Relaxed structures: Cl

The crystal structure of Cl was changed from I-43m to Cmce or C2/m. The composition was held, and the atoms and the lattice relaxed within each structure's symmetry.

Cl (I-43m), unstable to distortion according to a learned potential, relaxed in rev-vdW-DF2 (Quantum ESPRESSO) (doubtful: two programs disagree under rev-vdW-DF2):
{"group": "I-43m", "cell": {"a": 9.069}, "sites": [["Cl", "8c", 0.1361, 0.1361, 0.8639], ["Cl", "8c", 0.2355, 0.2355, 0.2355]]}

Cl (I-43m), unstable to distortion according to a learned potential, relaxed in r2SCAN+D3(BJ) (VASP) (doubtful: two programs disagree under rev-vdW-DF2):
{"group": "I-43m", "cell": {"a": 8.972}, "sites": [["Cl", "8c", 0.136, 0.136, 0.864], ["Cl", "8c", 0.2366, 0.2366, 0.2366]]}

Cl (C2/m), unstable to distortion according to a learned potential, relaxed in rev-vdW-DF2 (Quantum ESPRESSO) (doubtful: two programs disagree under rev-vdW-DF2):
{"group": "C2/m", "cell": {"a": 6.747, "b": 3.781, "c": 9.011, "beta": 110.26}, "sites": [["Cl", "4i", 0.0151, 0.5, 0.3917], ["Cl", "4i", 0.1167, 0, 0.1087]]}
